Relaxed structures: Ru

In pure Ru, one Ru atom in 36 was replaced by Co or Pt. All runs used one cell of 36 atoms, in which the atoms and the lattice relaxed.

Co substituting for Ru in Ru (P63/mmc), 1 in 36, spin-polarized, relaxed in PBE (VASP):
{"group": "P-6m2", "cell": {"a": 8.143, "c": 8.57}, "sites": [["Co", "1a", 0, 0, 0], ["Ru", "1b", 0, 0, 0.5], ["Ru", "1c", "1/3", "2/3", 0], ["Ru", "1d", "1/3", "2/3", 0.5], ["Ru", "1e", "2/3", "1/3", 0], ["Ru", "1f", "2/3", "1/3", 0.5], ["Ru", "6l", 0.3328, 0.0001, 0], ["Ru", "6m", 0.0007, 0.3334, 0.5], ["Ru", "6n", 0.1099, 0.2199, 0.2485], ["Ru", "6n", 0.1112, 0.5556, 0.2498], ["Ru", "6n", 0.4446, 0.2223, 0.2503]]}

Pt substituting for Ru in Ru (P63/mmc), 1 in 36, relaxed in PBE (VASP):
{"group": "P-6m2", "cell": {"a": 8.169, "c": 8.595}, "sites": [["Pt", "1a", 0, 0, 0], ["Ru", "1b", 0, 0, 0.5], ["Ru", "1c", "1/3", "2/3", 0], ["Ru", "1d", "1/3", "2/3", 0.5], ["Ru", "1e", "2/3", "1/3", 0], ["Ru", "1f", "2/3", "1/3", 0.5], ["Ru", "6l", 0.0005, 0.3369, 0], ["Ru", "6m", 0.0003, 0.3343, 0.5], ["Ru", "6n", 0.1111, 0.5555, 0.2505], ["Ru", "6n", 0.112, 0.2241, 0.2528], ["Ru", "6n", 0.4451, 0.2225, 0.2504]]}
